Relaxed structures: MgHfSi2O7

Biaxial strain was applied to MgHfSi2O7 in the (010) plane. Positive strain is tensile. Indices refer to the conventional cell of the ordered crystal (C2). The atoms and the rest of the lattice relaxed, so that the only stress is the imposed one.

MgHfSi2O7 (C2), -2.4% biaxial strain in the (010) plane, relaxed in PBE:
{"group": "C2", "cell": {"a": 6.421, "b": 8.705, "c": 4.646, "beta": 103.69}, "sites": [["Hf", "2a", 0, 0.6848, 0], ["Mg", "2a", 0, 0.3092, 0], ["O", "2b", 0, 0.0126, 0.5], ["O", "4c", 0.1011, 0.4979, 0.2795], ["O", "4c", 0.2238, 0.8417, 0.2122], ["O", "4c", 0.2381, 0.1561, 0.2046], ["Si", "4c", 0.2235, 0.001, 0.4011]]}

MgHfSi2O7 (C2), -1.2% biaxial strain in the (010) plane, relaxed in PBE:
{"group": "C2", "cell": {"a": 6.5, "b": 8.605, "c": 4.704, "beta": 103.69}, "sites": [["Hf", "2a", 0, 0.6837, 0], ["Mg", "2a", 0, 0.307, 0], ["O", "2b", 0, 0.0202, 0.5], ["O", "4c", 0.1036, 0.496, 0.2802], ["O", "4c", 0.2198, 0.8409, 0.216], ["O", "4c", 0.2411, 0.1559, 0.2047], ["Si", "4c", 0.2218, 0.0017, 0.4045]]}

MgHfSi2O7 (C2), +1.2% biaxial strain in the (010) plane, relaxed in PBE:
{"group": "C2", "cell": {"a": 6.658, "b": 8.425, "c": 4.818, "beta": 103.69}, "sites": [["Hf", "2a", 0, 0.6819, 0], ["Mg", "2a", 0, 0.3022, 0], ["O", "2b", 0, 0.0333, 0.5], ["O", "4c", 0.1085, 0.4929, 0.2816], ["O", "4c", 0.2109, 0.8396, 0.224], ["O", "4c", 0.2456, 0.1554, 0.2046], ["Si", "4c", 0.2187, 0.0035, 0.4107]]}

MgHfSi2O7 (C2), +2.4% biaxial strain in the (010) plane, relaxed in PBE:
{"group": "C2", "cell": {"a": 6.737, "b": 8.344, "c": 4.875, "beta": 103.69}, "sites": [["Hf", "2a", 0, 0.6812, 0], ["Mg", "2a", 0, 0.2996, 0], ["O", "2b", 0, 0.039, 0.5], ["O", "4c", 0.1108, 0.4917, 0.2822], ["O", "4c", 0.2059, 0.839, 0.2282], ["O", "4c", 0.2473, 0.155, 0.2043], ["Si", "4c", 0.2172, 0.0045, 0.4135]]}

MgHfSi2O7 (C2), +2.4% biaxial strain in the (010) plane, other dimensions held, relaxed in PBE:
{"group": "C2", "cell": {"a": 6.737, "b": 8.511, "c": 4.875, "beta": 103.69}, "sites": [["Hf", "2a", 0, 0.6805, 0], ["Mg", "2a", 0, 0.3016, 0], ["O", "2b", 0, 0.0383, 0.5], ["O", "4c", 0.1113, 0.4931, 0.2834], ["O", "4c", 0.2033, 0.8401, 0.2269], ["O", "4c", 0.246, 0.1527, 0.2018], ["Si", "4c", 0.2161, 0.004, 0.4108]]}
